Computed properties of CdSnS2 (Amm2)

This crystal was derived from PbSnS2 (Amm2; itself made from PbS by substitution) by replacing Pb by Cd.

r2SCAN+rVV10: meta-GGA DFT (our DFT code), gave the structure
HSE06: hybrid DFT (VASP), at the r2SCAN+rVV10 geometry
rVV10: plane-wave DFT (our DFT code), relaxed for itself
TASK: meta-GGA DFT (VASP), at the r2SCAN+rVV10 geometry

Computing times, on virtual CPUs of a shared AMD EPYC server
Method | k-points | One run
r2SCAN+rVV10 (our DFT code) | 8×9×9 | 71 s on 1 CPU
r2SCAN+rVV10 (VASP) | 8×9×9 | not given
rVV10 (our DFT code) | 8×9×9 | 42 s on 1 CPU
r2SCAN+rVV10 (VASP, second run) | 8×9×9 | not given
TASK (VASP) | 8×9×9 | not given
HSE06 (VASP) | 8×8×8 | not given
One run is the wall time to compute the 4-atom cell from scratch, at fixed geometry with those k-points, plus any analysis of its bands, orbitals and charges, which differs between methods. HSE06 (VASP) takes its exact exchange from every second k-point along each axis.

A machine-learned potential finds that this structure, once disturbed, distorts and gains at least 83 meV per atom. The formation energy's elemental references include the S8 molecule. The Fermi velocity is from interpolated bands, which at times puts it 10 to 20% too low. HSE06 tends to make a metal's bands too wide and its moments too large, so a GGA is often nearer to measurement. TASK is a meta-GGA for band gaps, whose exchange depends strongly on the kinetic energy density, with LDA correlation. The density of states is a broadened average over interpolated bands, and can be 20% or more from the value at the Fermi level itself.

{"space_group": "Amm2 (No. 38)", "abc_angstrom": [3.936, 3.918, 11.708], "angles": [90, 90, 90], "sites": [["S", "2b", 0.5, 0, 0.6427], ["S", "2a", 0, 0, 0.3604], ["Sn", "2a", 0, 0, 0.1328], ["Cd", "2b", 0.5, 0, 0.8641]]}

Formation energy (eV/atom): r2SCAN+rVV10 gives −0.533, rVV10 gives −0.503
Volume per atom (Å³): r2SCAN+rVV10 gives 22.57, rVV10 gives 23.95
Density of states at E_F (states/eV per atom): r2SCAN+rVV10 gives 0.15, HSE06 gives 0.08, rVV10 gives 0.20, TASK gives 0.05
Highest phonon at Γ (cm⁻¹): rVV10 gives 196
Mean Fermi velocity (10⁵ m/s): rVV10 gives 4.0

It has no band gap in r2SCAN+rVV10, and the states at the Fermi level are mainly Cd s and S p. It has none in HSE06 either.

At 0 K, rVV10 finds it unstable against strain.